Relaxed structures: C6H11Cl3O2

Hydrostatic pressure was applied to C6H11Cl3O2. The atoms and the lattice relaxed at each pressure.

C6H11Cl3O2 (P21/c), at 4 GPa, relaxed in r2SCAN+D4 (our DFT code):
{"group": "P2_1/c", "cell": {"a": 11.856, "b": 4.696, "c": 15.334, "beta": 119.29}, "sites": [["C", "4e", 0.0404, 0.1504, 0.1863], ["C", "4e", 0.1744, 0.0912, 0.2023], ["C", "4e", 0.1755, 0.0047, 0.1077], ["C", "4e", 0.3101, 0.5639, 0.6253], ["C", "4e", 0.3182, 0.6352, 0.5327], ["C", "4e", 0.4508, 0.7254, 0.5539], ["Cl", "4e", 0.2389, 0.6925, 0.7928], ["Cl", "4e", 0.2648, 0.1703, 0.9492], ["Cl", "4e", 0.4133, 0.2301, 0.1892], ["H", "4e", 0.0203, 0.0368, 0.8438], ["H", "4e", 0.0377, 0.5237, 0.1221], ["H", "4e", 0.0475, 0.2027, 0.2579], ["H", "4e", 0.0736, 0.727, 0.9979], ["H", "4e", 0.1365, 0.1837, 0.0554], ["H", "4e", 0.2373, 0.2269, 0.7365], ["H", "4e", 0.2478, 0.6992, 0.9916], ["H", "4e", 0.3473, 0.7452, 0.6757], ["H", "4e", 0.4517, 0.7296, 0.985], ["H", "4e", 0.4774, 0.5808, 0.0982], ["H", "4e", 0.4775, 0.0632, 0.9045], ["O", "4e", 0.0224, 0.6288, 0.8844], ["O", "4e", 0.097, 0.7385, 0.5688]]}

C6H11Cl3O2 (P21/c), at 4 GPa, relaxed in LDA (CP2K):
{"group": "P2_1/c", "cell": {"a": 11.702, "b": 4.583, "c": 14.963, "beta": 119.28}, "sites": [["C", "4e", 0.038, 0.1627, 0.1848], ["C", "4e", 0.1729, 0.0978, 0.2021], ["C", "4e", 0.1748, 0.0052, 0.1068], ["C", "4e", 0.3103, 0.5665, 0.6257], ["C", "4e", 0.3194, 0.6402, 0.5321], ["C", "4e", 0.453, 0.73, 0.554], ["Cl", "4e", 0.236, 0.6912, 0.7947], ["Cl", "4e", 0.2647, 0.1707, 0.9467], ["Cl", "4e", 0.4149, 0.2328, 0.191], ["H", "4e", 0.0253, 0.0299, 0.8465], ["H", "4e", 0.0399, 0.5476, 0.1145], ["H", "4e", 0.0438, 0.216, 0.2585], ["H", "4e", 0.0709, 0.7107, 0.9907], ["H", "4e", 0.1359, 0.1889, 0.0519], ["H", "4e", 0.238, 0.2142, 0.737], ["H", "4e", 0.2479, 0.6866, 0.9898], ["H", "4e", 0.3471, 0.7455, 0.1781], ["H", "4e", 0.4554, 0.7262, 0.983], ["H", "4e", 0.4735, 0.0635, 0.9023], ["H", "4e", 0.4806, 0.5679, 0.0991], ["O", "4e", 0.0235, 0.6099, 0.8871], ["O", "4e", 0.0957, 0.7429, 0.5667]]}
